Hexagonal Sr3PtIn3Sn2 from first principles

The starting structure is a calculated one from the Alexandria database (agm002383519).

Method
Structure relaxed by r2SCAN in the program VASP. Relaxed separately: PBEsol (VASP) and the machine-learned potential PET-OMat-S.

Computing times, on virtual CPUs of a shared Intel Xeon server
Method | k-points | One run
r2SCAN (VASP) | 5×5×7 | not given
r2SCAN (GPAW) | 5×5×7 | 10 min on 8 CPUs
PBEsol (VASP) | 5×5×7 | not given
mBEEF (VASP) | 5×5×7 | not given
revTPSS (VASP) | 5×5×7 | not given
HSE06 (VASP) | 6×6×6 | not given
PET-OMat-S | n/a | under 1 s on 1 CPU
One run is the wall time to compute the 9-atom cell from scratch, at fixed geometry with those k-points, plus any analysis of its bands, orbitals and charges, which differs between methods. HSE06 (VASP) takes its exact exchange from every second k-point along each axis.

The density of states is a broadened average over interpolated bands, and can be 20% or more from the value at the Fermi level itself. The k-mesh alone can make changes of about 3% in the density of states, so its trend here is hardly resolved.

Structure
The crystal is hexagonal (P-62m). Its primitive cell in fractional coordinates:
a, b, c = 7.819, 7.819, 4.727 Å; α, β, γ = 90°, 90°, 120°
Sr 0.4041 0 0
Sr 0.5959 0.5959 0
Sr 0 0.4041 0
In 0.7707 0 0.5
In 0.2293 0.2293 0.5
In 0 0.7707 0.5
Sn 0.3333 0.6667 0.5
Sn 0.6667 0.3333 0.5
Pt 0 0 0

Stability
At 0 K, PET-OMat-S finds no imaginary vibration in a supercell of 72 atoms.

Properties
Property | r2SCAN | PBEsol | PET-OMat-S
Formation energy (eV/atom) | −0.716 | −0.640 | −0.608
Volume per atom (Å³) | 27.81 | 26.88 | 28.62
Bulk modulus (GPa) | n/a | n/a | 43
Density of states at E_F (states/eV per atom) | 0.37 | 0.38 | n/a

It has no band gap in r2SCAN. It has none in HSE06 either.